Cubic Pd2Si from first principles

Pd2Si was derived from Pt2Si (I4/mmm) by replacing Pt by Ni, then replacing Ni by Pd.

Our DFT code relaxed the cell in PBE, with our DFT code's soft PAW datasets, plane waves to 420 eV, Gaussian smearing of 0.1 eV. A copy was also relaxed with the machine-learned potential PET-OMat-S, r2SCAN (VASP) and LDA (VASP).

Computing times, on virtual CPUs of a shared Intel Xeon (Granite Rapids) server
Method | k-points | One run
PBE (our DFT code) | 12×12×12 | 12 s on 1 CPU
LDA (VASP) | 12×12×12 | not given
r2SCAN (VASP) | 12×12×12 | not given
PET-OMat-S | n/a | under 1 s on 1 CPU
One run is the wall time to compute the 3-atom cell from scratch, at fixed geometry with those k-points, plus any analysis of its bands, orbitals and charges, which differs between methods.

The density of states is a broadened average over interpolated bands, and can be 20% or more from the value at the Fermi level itself. PBE: This metal's shear constants change too much with the k-mesh or smearing to give. The Fermi velocity is from interpolated bands, which at times puts it 10 to 20% too low.

data_Pd2Si
_symmetry_space_group_name_H-M 'Fm-3m'
_symmetry_Int_Tables_number 225
_cell_length_a 5.73
_cell_length_b 5.73
_cell_length_c 5.73
_cell_angle_alpha 90
_cell_angle_beta 90
_cell_angle_gamma 90
loop_
_atom_site_label
_atom_site_fract_x
_atom_site_fract_y
_atom_site_fract_z
Si1 0 0 0
Pd1 0.25 0.25 0.25

At 0 K, PBE finds no imaginary vibration at the zone centre.

Property | Method and value
Formation energy (eV/atom) | PBE gives −0.618, PET-OMat-S gives −0.638, r2SCAN gives −0.624, LDA gives −0.665
Volume per atom (Å³) | PBE gives 15.68, PET-OMat-S gives 15.65, r2SCAN gives 15.36, LDA gives 14.81
Bulk modulus (GPa) | PBE gives 159, PET-OMat-S gives 157, LDA gives 195
Density of states at E_F (states/eV per atom) | PBE gives 0.60, r2SCAN gives 0.57, LDA gives 0.58
Highest phonon at Γ (cm⁻¹) | PBE gives 303, PET-OMat-S gives 307, r2SCAN gives 318, LDA gives 335
Mean Fermi velocity (10⁵ m/s) | PBE gives 5.6, r2SCAN gives 5.9, LDA gives 5.6

It has no band gap in PBE.